Relaxed structures: AgNO3

One point defect at a time was put into AgNO3: N vacancy; Ag vacancy. The perfect cell has 40 atoms. Its lattice was held, and the atoms relaxed.

AgNO3 (R3c), relaxed in PBE (VASP) (doubtful: this method may have relaxed the cell to another structure than the given one):
{"group": "R3c", "cell": {"a": 5.214, "c": 17.704}, "sites": [["Ag", "6a", 0, 0, 0.0234], ["N", "6a", 0, 0, 0.2724], ["O", "18b", 0.0906, 0.421, 0.9391]]}

A neutral N vacancy in AgNO3 (R3c), 40-atom cell, spin-polarized, relaxed in PBE (VASP) (doubtful: this method may have relaxed the cell to another structure than the given one):
39
Lattice="0 6.0202 5.9012 -5.2136 -3.0101 5.9012 5.2136 -3.0101 5.9012" pbc="T T T"
Ag 0.031 -0.039 0.395
Ag 2.712 -1.59 3.336
Ag -2.675 -1.522 3.31
Ag 0.002 2.895 3.405
O -0.536 -1.283 4.807
N 0.107 -0.182 4.819
O 1.381 -0.176 4.832
O -0.528 0.918 4.819
Ag -2.506 1.448 6.234
Ag 0.024 -3.142 6.302
Ag 2.658 1.557 6.329
O 0.573 1.866 7.685
O -1.319 3.005 7.673
N -0.04 2.98 7.697
O 0.612 4.07 7.733
O -2.005 -2.545 7.77
O 1.386 -1.504 7.807
N 2.656 -1.484 7.842
O -3.915 -1.444 7.754
N -2.637 -1.45 7.77
O -2.003 -0.34 7.786
O 3.314 -2.572 7.855
O 3.273 -0.364 7.867
Ag 0.021 -0.044 9.243
O -3.216 0.341 10.605
N -2.617 1.47 10.597
O -1.349 1.515 10.578
O -3.296 2.547 10.61
O 2.024 0.307 10.721
N 2.662 1.413 10.72
O 3.938 1.413 10.72
O 2.028 2.511 10.72
O 1.315 -3.063 10.836
N 0.038 -3.017 10.844
O -0.555 -1.891 10.83
O -0.635 -4.093 10.862
O -1.399 0.125 13.606
O -0.021 0.039 13.671
O 0.594 1.275 13.735

A neutral Ag vacancy in AgNO3 (R3c), 40-atom cell, spin-polarized, relaxed in PBE (VASP) (doubtful: this method may have relaxed the cell to another structure than the given one):
{"group": "R3", "cell": {"a": 10.427, "c": 17.704}, "sites": [["Ag", "3a", 0, 0, 0.4775], ["Ag", "9b", 0, 0.5001, 0.4775], ["Ag", "9b", 0.0001, 0.5002, 0.9775], ["N", "3a", 0, 0, 0.2322], ["N", "3a", 0, 0, 0.7225], ["N", "9b", 0.0021, 0.5075, 0.2223], ["N", "9b", 0.161, 0.3354, 0.0659], ["O", "9b", 0.0034, 0.8798, 0.7224], ["O", "9b", 0.0069, 0.6335, 0.2223], ["O", "9b", 0.0397, 0.3401, 0.0659], ["O", "9b", 0.0497, 0.2097, 0.5628], ["O", "9b", 0.0576, 0.8436, 0.0732], ["O", "9b", 0.1235, 0.0032, 0.2323], ["O", "9b", 0.1739, 0.7168, 0.0586], ["O", "9b", 0.1768, 0.4528, 0.5483]]}
